Relaxed structures: NiO2

One point defect at a time was put into a sheet of strained NiO2: O vacancy; Ni vacancy. The perfect cell has 36 atoms. Its lattice was held, and the atoms relaxed.

A sheet of NiO2, under -1.5% of biaxial strain in its plane, relaxed in PBEsol (VASP):
36
Lattice="8.2321 4.7528 0 -8.2321 4.7528 0 0 0 14.8855" pbc="T T F"
O -1.372 0.792 6.487
O 1.372 0.792 6.487
O -5.488 3.169 6.487
O -2.744 3.169 6.487
O 0 3.169 6.487
O 2.744 3.169 6.487
O 5.488 3.169 6.487
O -4.116 5.545 6.487
O -1.372 5.545 6.487
O 1.372 5.545 6.487
O 4.116 5.545 6.487
O 0 7.921 6.487
Ni 0 0 7.443
Ni -4.116 2.376 7.443
Ni -1.372 2.376 7.443
Ni 1.372 2.376 7.443
Ni 4.116 2.376 7.443
Ni -5.488 4.753 7.443
Ni -2.744 4.753 7.443
Ni 0 4.753 7.443
Ni 2.744 4.753 7.443
Ni 5.488 4.753 7.443
Ni -1.372 7.129 7.443
Ni 1.372 7.129 7.443
O -2.744 1.584 8.398
O 0 1.584 8.398
O 2.744 1.584 8.398
O -6.86 3.961 8.398
O -4.116 3.961 8.398
O -1.372 3.961 8.398
O 1.372 3.961 8.398
O 4.116 3.961 8.398
O 6.86 3.961 8.398
O -2.744 6.337 8.398
O 0 6.337 8.398
O 2.744 6.337 8.398

A neutral O vacancy in a sheet of NiO2, under -1.5% of biaxial strain in its plane, 36-atom cell, relaxed in PBEsol (VASP):
35
Lattice="8.2321 4.7528 0 -8.2321 4.7528 0 0 0 14.8855" pbc="T T F"
O -1.357 0.801 6.474
O 1.357 0.801 6.474
O -2.773 3.185 6.481
O 0 3.151 6.474
O 2.773 3.185 6.481
O -4.116 5.549 6.5
O -1.375 5.543 6.5
O 1.375 5.543 6.5
O 4.116 5.549 6.5
O -2.741 7.919 6.5
O 0 7.887 6.481
O 2.741 7.919 6.5
Ni 0 0.037 7.4
Ni -1.34 2.358 7.4
Ni 1.34 2.358 7.4
Ni 0 4.744 7.443
Ni -5.496 4.757 7.443
Ni 5.496 4.757 7.443
Ni -4.11 2.379 7.457
Ni 4.11 2.379 7.457
Ni -2.743 4.747 7.457
Ni 2.743 4.747 7.457
Ni -1.367 7.133 7.457
Ni 1.367 7.133 7.457
O -2.706 1.587 8.393
O 2.706 1.587 8.393
O -1.355 3.926 8.393
O 1.355 3.926 8.393
O -6.882 3.992 8.393
O -4.124 3.965 8.41
O 4.124 3.965 8.41
O 6.882 3.992 8.393
O -2.744 6.337 8.41
O 0 6.328 8.41
O 2.744 6.337 8.41

A neutral Ni vacancy in a sheet of NiO2, under -1.5% of biaxial strain in its plane, 36-atom cell, spin-polarized, relaxed in PBEsol (VASP):
35
Lattice="8.2321 4.7528 0 -8.2321 4.7528 0 0 0 14.8855" pbc="T T F"
O -1.44 0.831 6.457
O 1.44 0.831 6.457
O -5.498 3.174 6.48
O -2.741 3.162 6.495
O 0 3.158 6.48
O 2.741 3.162 6.495
O 5.498 3.174 6.48
O -4.123 5.545 6.495
O 4.123 5.545 6.495
O -1.368 5.551 6.495
O 1.368 5.551 6.495
O 0 7.843 6.457
Ni -1.349 2.336 7.443
Ni 1.349 2.336 7.443
Ni -4.116 2.376 7.443
Ni 4.116 2.376 7.443
Ni -5.535 4.753 7.443
Ni -2.744 4.753 7.443
Ni 0 4.753 7.443
Ni 2.744 4.753 7.443
Ni 5.535 4.753 7.443
Ni -1.349 7.17 7.443
Ni 1.349 7.17 7.443
O -2.735 1.579 8.406
O 2.735 1.579 8.406
O 0 1.662 8.428
O -6.792 3.922 8.428
O 6.792 3.922 8.428
O -4.123 3.96 8.391
O -1.368 3.955 8.391
O 1.368 3.955 8.391
O 4.123 3.96 8.391
O -2.741 6.343 8.391
O 0 6.348 8.406
O 2.741 6.343 8.391
